Mg6SeS2Te3 (P31m)

Mg6SeS2Te3 was derived from Mg2SeTe (P3m1) by replacing 66.7% of the Se by S in an ordered pattern.

r2SCAN: meta-GGA DFT (VASP), gave the structure
HSE06: hybrid DFT (VASP), relaxed for itself
PBEsol: plane-wave DFT (VASP), relaxed for itself

Computing times, on virtual CPUs of a shared Intel Xeon server
Method | k-points | One run
r2SCAN (VASP) | 4×4×4 | 4.7 min on 2 CPUs
PBEsol (VASP) | 4×4×4 | 1.8 min on 1 CPU
r2SCAN-L (VASP) | 4×4×4 | 13 min on 6 CPUs
DD-r2SCANH (VASP) | 2×2×2 | 2 min on 2 CPUs
HSE06 (VASP) | 3×3×3 | 2 min on 16 CPUs
One run is the wall time to compute the 12-atom cell from scratch, at fixed geometry with those k-points, plus any analysis of its bands, orbitals and charges, which differs between methods. One run of DD-r2SCANH (VASP) leaves out the run for its permittivity. Semilocal runs correct the energies, forces and stresses of HSE06 (VASP) for a coarse k-mesh, and a single run's time leaves them out.

Spin-orbit coupling is left out of the properties listed below, though the crystal holds Te. The formation energy's elemental references include the S8 molecule. The HSE06 k-mesh is coarse, which can put its gap about 0.05 eV off.

data_Mg6SeS2Te3
_symmetry_space_group_name_H-M 'P31m'
_symmetry_Int_Tables_number 157
_cell_length_a 7.484
_cell_length_b 7.484
_cell_length_c 7.026
_cell_angle_alpha 90
_cell_angle_beta 90
_cell_angle_gamma 120
loop_
_atom_site_label
_atom_site_fract_x
_atom_site_fract_y
_atom_site_fract_z
Mg1 0 0.3448 0.007
Mg2 0.3333 0.6667 0.4468
Mg3 0 0 0.4623
S1 0.3333 0.6667 0.0986
Se1 0 0 0.0975
Te1 0 0.3372 0.6083

At 0 K, PBEsol finds no imaginary vibration at the zone centre.

Property | r2SCAN | HSE06 | PBEsol
Band gap (eV) | 2.21 | 2.45 | 1.53
Formation energy (eV/atom) | −1.275 | −1.221 | −1.043
Volume per atom (Å³) | 28.40 | 28.39 | 28.17
Mean static permittivity | n/a | n/a | 7.9
Bulk modulus (GPa) | 45 | n/a | 43
Harmonic-mean electron mass (m_e) | 0.252 | n/a | 0.219

In r2SCAN the gap is direct in this ordered cell; the valence edge is mainly Te p; the conduction edge is mainly Mg s and S s. The hybrid DD-r2SCANH in the program VASP disagrees on the band gap, giving 3.19 eV.